Computed properties of GeSc4Se7 (P-3m1)

GeSc4Se7 was modelled from GeBi4Se7 (P-3m1) by replacing Bi by Sc.

How was it computed?
r2SCAN+rVV10: meta-GGA DFT (VASP), gave the structure
HSE06: hybrid DFT (VASP), at the r2SCAN+rVV10 geometry
rev-vdW-DF2: plane-wave DFT (VASP), relaxed for itself

Computing times, on virtual CPUs of a shared Intel Xeon server
Method | k-points | One run
r2SCAN+rVV10 (VASP) | 9×9×2 | 4.1 min on 6 CPUs
rev-vdW-DF2 (VASP) | 9×9×2 | 2.6 min on 4 CPUs
r2SCAN+rVV10 (VASP, second run) | 9×9×2 | 44 min on 2 CPUs
TASK (VASP) | 9×9×2 | 60 min on 1 CPU
HSE06 (VASP) | 5×5×1 | 7.5 min on 12 CPUs
HSE12s (VASP) | 5×5×1 | 8.9 min on 12 CPUs
One run is the wall time to compute the 12-atom cell from scratch, at fixed geometry with those k-points, plus any analysis of its bands, orbitals and charges, which differs between methods.

What does the calculation predict?
Property | Method and value
Band gap (eV) | r2SCAN+rVV10 gives 1.17, HSE06 gives 1.63, rev-vdW-DF2 gives 0.89
Formation energy (eV/atom) | r2SCAN+rVV10 gives −1.609, rev-vdW-DF2 gives −1.438
Volume per atom (Å³) | r2SCAN+rVV10 gives 23.96, rev-vdW-DF2 gives 23.81
Harmonic-mean electron mass (m_e) | r2SCAN+rVV10 gives 0.898, rev-vdW-DF2 gives 0.841

In r2SCAN+rVV10 the gap is indirect; the valence edge is mainly Se p; the conduction edge is mainly Sc d. TASK in the program GPAW has no result, as it didn't converge within the allowed steps.

Where are the atoms?
{"space_group": "P-3m1 (No. 164)", "abc_angstrom": [3.881, 3.881, 22.046], "angles": [90, 90, 120], "sites": [["Ge", "1a", 0, 0, 0], ["Se", "1b", 0, 0, 0.5], ["Se", "2c", 0, 0, 0.2165], ["Se", "2d", 0.6667, 0.3333, 0.3593], ["Se", "2d", 0.6667, 0.3333, 0.0753], ["Sc", "2d", 0.3333, 0.6667, 0.1564], ["Sc", "2d", 0.3333, 0.6667, 0.4196]]}